Relaxed structures: SnS2

A second layer was laid on a sheet of SnS2, in different stackings. The atoms and the in-plane lattice relaxed, and the threefold axis kept the layers from sliding.

A sheet of SnS2, relaxed in PBE+D3(BJ) (Quantum ESPRESSO):
3
Lattice="-1.8316 3.1724 0 -1.8316 -3.1724 0 0 0 15.9603" pbc="T T F"
S 0 0 6.494
Sn -1.832 1.057 7.981
S -1.832 -1.057 9.467

A sheet of SnS2, two layers, turned 180°, S over S, relaxed in PBE+D3(BJ) (Quantum ESPRESSO):
6
Lattice="-1.83 3.1697 0 -1.83 -3.1697 0 0 0 22.6116" pbc="T T F"
S -1.83 1.057 6.516
Sn -1.83 -1.057 8.003
S 0 0 9.489
S 0 0 13.122
Sn -1.83 -1.057 14.608
S -1.83 1.057 16.096

A sheet of SnS2, two layers, turned 180°, S over Sn, relaxed in PBE+D3(BJ) (Quantum ESPRESSO):
6
Lattice="-1.8327 3.1743 0 -1.8327 -3.1743 0 0 0 21.9116" pbc="T T F"
S -1.833 1.058 6.55
Sn -1.833 -1.058 8.035
S 0 0 9.518
S -1.833 -1.058 12.393
Sn -1.833 1.058 13.876
S 0 0 15.362
